Relaxed structures: Hg2ZnTe3

Films of Hg2ZnTe3 with (010) faces were cut to different thicknesses. Each has the bulk's composition, and bare surfaces. Indices refer to the conventional cell of the ordered crystal (Imm2). On the cubic axes of the simpler crystal in which Zn and Hg aren't told apart, (010) is of the type {110}. The in-plane lattice was held at the bulk's, and all atoms relaxed.

Hg2ZnTe3 (Imm2), relaxed in PBE+D3 (SIESTA):
{"group": "Imm2", "cell": {"a": 4.536, "b": 13.622, "c": 6.444}, "sites": [["Hg", "4d", 0, 0.3366, 0.0009], ["Te", "2b", 0, 0.5, 0.2738], ["Te", "4d", 0, 0.1603, 0.2373], ["Zn", "2a", 0, 0, 0.9999]]}

The (010) surface of Hg2ZnTe3 (Imm2), 6.9 Å film, relaxed in r2SCAN (VASP):
6
Lattice="4.5294 0 0 0 6.4355 0 0 0 17.4908" pbc="T T F"
Te 2.265 1.699 6.401
Hg 0 0.239 7.039
Zn 2.265 2.937 8.745
Te 0 4.448 8.745
Hg 0 0.239 10.451
Te 2.265 1.699 11.09

The (010) surface of Hg2ZnTe3 (Imm2), 6.9 Å film, relaxed in PBE+D3 (SIESTA):
6
Lattice="4.5363 0 0 0 6.4414 0 0 0 17.4908" pbc="T T F"
Te 2.268 1.727 6.336
Hg 0 0.236 7.013
Zn 2.268 2.889 8.745
Te 0 4.456 8.745
Hg 0 0.236 10.478
Te 2.268 1.727 11.155

The (010) surface of Hg2ZnTe3 (Imm2), 13.8 Å film, relaxed in r2SCAN (VASP):
12
Lattice="4.5294 0 0 0 6.4355 0 0 0 24.3688" pbc="T T F"
Te 2.265 1.742 6.405
Hg 0 0.344 7.195
Zn 2.265 3.107 8.64
Te 0 4.555 8.857
Te 2.265 1.609 10.874
Hg 0 6.34 11.127
Hg 2.265 3.122 13.242
Te 0 4.827 13.495
Te 2.265 1.338 15.512
Zn 0 6.325 15.729
Hg 2.265 3.562 17.174
Te 0 4.959 17.964

The (010) surface of Hg2ZnTe3 (Imm2), 13.8 Å film, relaxed in PBE+D3 (SIESTA):
12
Lattice="4.5363 0 0 0 6.4414 0 0 0 24.3688" pbc="T T F"
Te 2.268 1.737 6.333
Hg 0 0.382 7.279
Zn 2.268 3.106 8.588
Te 0 4.553 8.906
Te 2.268 1.591 10.85
Hg 0 6.345 11.16
Hg 2.268 3.124 13.209
Te 0 4.812 13.519
Te 2.268 1.332 15.462
Zn 0 6.327 15.78
Hg 2.268 3.603 17.09
Te 0 4.958 18.035

The (010) surface of Hg2ZnTe3 (Imm2), 20.6 Å film, relaxed in r2SCAN (VASP):
18
Lattice="4.5294 0 0 0 6.4355 0 0 0 31.2468" pbc="T T F"
Te 2.265 1.782 6.457
Hg 0 0.38 7.226
Zn 2.265 3.139 8.701
Te 0 4.584 8.876
Te 2.265 1.653 10.942
Hg 0 6.382 11.113
Hg 2.265 3.124 13.367
Te 0 4.84 13.475
Te 2.265 1.383 15.623
Zn 0 6.376 15.623
Te 0 4.84 17.772
Hg 2.265 3.124 17.879
Hg 0 6.382 20.134
Te 2.265 1.653 20.305
Te 0 4.584 22.371
Zn 2.265 3.139 22.546
Hg 0 0.38 24.02
Te 2.265 1.782 24.79

The (010) surface of Hg2ZnTe3 (Imm2), 20.6 Å film, relaxed in PBE+D3 (SIESTA):
18
Lattice="4.5363 0 0 0 6.4414 0 0 0 31.2468" pbc="T T F"
Te 2.268 1.778 6.378
Hg 0 0.408 7.287
Zn 2.268 3.121 8.653
Te 0 4.577 8.905
Te 2.268 1.645 10.932
Hg 0 6.391 11.122
Hg 2.268 3.133 13.351
Te 0 4.835 13.469
Te 2.268 1.409 15.623
Zn 0 6.396 15.623
Te 0 4.835 17.778
Hg 2.268 3.133 17.895
Hg 0 6.391 20.125
Te 2.268 1.645 20.315
Te 0 4.577 22.342
Zn 2.268 3.121 22.593
Hg 0 0.408 23.96
Te 2.268 1.778 24.868
